Relaxed structures: GaAl4N2P3

Biaxial strain was applied to GaAl4N2P3 in the (001) plane. Positive strain is tensile. Indices refer to the conventional cell of the ordered crystal (I-4m2). The atoms and the rest of the lattice relaxed, so that the only stress is the imposed one.

GaAl4N2P3 (I-4m2), -1.2% biaxial strain in the (001) plane, relaxed in r2SCAN (VASP):
{"group": "I-4m2", "cell": {"a": 3.534, "c": 24.915}, "sites": [["Al", "4e", 0, 0, 0.1167], ["Al", "4e", 0, 0, 0.3086], ["Ga", "2b", 0, 0, 0.5], ["N", "4f", 0, 0.5, 0.6538], ["P", "2c", 0, 0.5, 0.25], ["P", "4f", 0, 0.5, 0.058]]}

GaAl4N2P3 (I-4m2), -1.2% biaxial strain in the (001) plane, relaxed in PBEsol (VASP):
{"group": "I-4m2", "cell": {"a": 3.543, "c": 24.783}, "sites": [["Al", "4e", 0, 0, 0.1174], ["Al", "4e", 0, 0, 0.309], ["Ga", "2b", 0, 0, 0.5], ["N", "4f", 0, 0.5, 0.6538], ["P", "2c", 0, 0.5, 0.25], ["P", "4f", 0, 0.5, 0.058]]}

GaAl4N2P3 (I-4m2), -2.4% biaxial strain in the (001) plane, relaxed in r2SCAN (VASP):
{"group": "I-4m2", "cell": {"a": 3.491, "c": 25.256}, "sites": [["Al", "4e", 0, 0, 0.1163], ["Al", "4e", 0, 0, 0.3084], ["Ga", "2b", 0, 0, 0.5], ["N", "4f", 0, 0.5, 0.6538], ["P", "2c", 0, 0.5, 0.25], ["P", "4f", 0, 0.5, 0.0577]]}

GaAl4N2P3 (I-4m2), -2.4% biaxial strain in the (001) plane, relaxed in PBEsol (VASP):
{"group": "I-4m2", "cell": {"a": 3.5, "c": 25.159}, "sites": [["Al", "4e", 0, 0, 0.1168], ["Al", "4e", 0, 0, 0.3087], ["Ga", "2b", 0, 0, 0.5], ["N", "4f", 0, 0.5, 0.6537], ["P", "2c", 0, 0.5, 0.25], ["P", "4f", 0, 0.5, 0.0577]]}

GaAl4N2P3 (I-4m2), -3.6% biaxial strain in the (001) plane, relaxed in r2SCAN (VASP):
{"group": "I-4m2", "cell": {"a": 3.449, "c": 25.587}, "sites": [["Al", "4e", 0, 0, 0.1159], ["Al", "4e", 0, 0, 0.3082], ["Ga", "2b", 0, 0, 0.5], ["N", "4f", 0, 0.5, 0.6537], ["P", "2c", 0, 0.5, 0.25], ["P", "4f", 0, 0.5, 0.0575]]}

GaAl4N2P3 (I-4m2), -3.6% biaxial strain in the (001) plane, relaxed in PBEsol (VASP):
{"group": "I-4m2", "cell": {"a": 3.457, "c": 25.518}, "sites": [["Al", "4e", 0, 0, 0.1164], ["Al", "4e", 0, 0, 0.3085], ["Ga", "2b", 0, 0, 0.5], ["N", "4f", 0, 0.5, 0.6537], ["P", "2c", 0, 0.5, 0.25], ["P", "4f", 0, 0.5, 0.0574]]}

GaAl4N2P3 (I-4m2), -3.6% biaxial strain in the (001) plane, other dimensions held, relaxed in r2SCAN (VASP):
{"group": "I-4m2", "cell": {"a": 3.449, "c": 24.566}, "sites": [["Al", "4e", 0, 0, 0.1171], ["Al", "4e", 0, 0, 0.3089], ["Ga", "2b", 0, 0, 0.5], ["N", "4f", 0, 0.5, 0.6539], ["P", "2c", 0, 0.5, 0.25], ["P", "4f", 0, 0.5, 0.058]]}

GaAl4N2P3 (I-4m2), -3.6% biaxial strain in the (001) plane, other dimensions held, relaxed in PBEsol (VASP):
{"group": "I-4m2", "cell": {"a": 3.457, "c": 24.391}, "sites": [["Al", "4e", 0, 0, 0.1178], ["Al", "4e", 0, 0, 0.3094], ["Ga", "2b", 0, 0, 0.5], ["N", "4f", 0, 0.5, 0.6539], ["P", "2c", 0, 0.5, 0.25], ["P", "4f", 0, 0.5, 0.0581]]}
